Crystal record: Co2O3 (Ia-3)

Co2O3 was built from Mn2O3 (Ia-3) by replacing Mn by Co.

Method
The geometry is from PBEsol (VASP, 520 eV cutoff) under symmetry constraints. Single-point runs followed with local-orbital PBE+U (GPAW; U = 3.3 eV on Co 3d, U = 3.9 eV on Mn 3d). Values from the machine-learned potential CHGNet 0.3.0 follow a separate relaxation.

Computing times, on virtual CPUs of a shared server
Method | k-points | One run
PBEsol (VASP) | 5×5×5 | not given
PBE+U (GPAW) | 5×5×5 | 5.7 min on 6 CPUs
CHGNet 0.3.0 | n/a | under 1 s on 1 CPU
One run is the wall time to compute the 40-atom cell from scratch, at fixed geometry with those k-points, plus any analysis of its bands, orbitals and charges, which differs between methods.

The properties listed below are for a state with no moment on Co.

Structure
The crystal is cubic, Ia-3 (No. 206), with a = 8.829 Å. Its sites are O 48e (0.094, 0.359, 0.136); Co 8a (0, 0, 0), 24d (0, 1/4, 0.285).

Stability
At 0 K, CHGNet 0.3.0 finds no imaginary vibration at the zone centre.

Properties
Property | Method and value
Band gap (eV) | PBEsol gives 0.18, PBE+U gives 1.46
Formation energy (eV/atom) | PBEsol gives −1.074
Volume per atom (Å³) | PBEsol gives 8.60, CHGNet 0.3.0 gives 9.72
Bulk modulus (GPa) | CHGNet 0.3.0 gives 78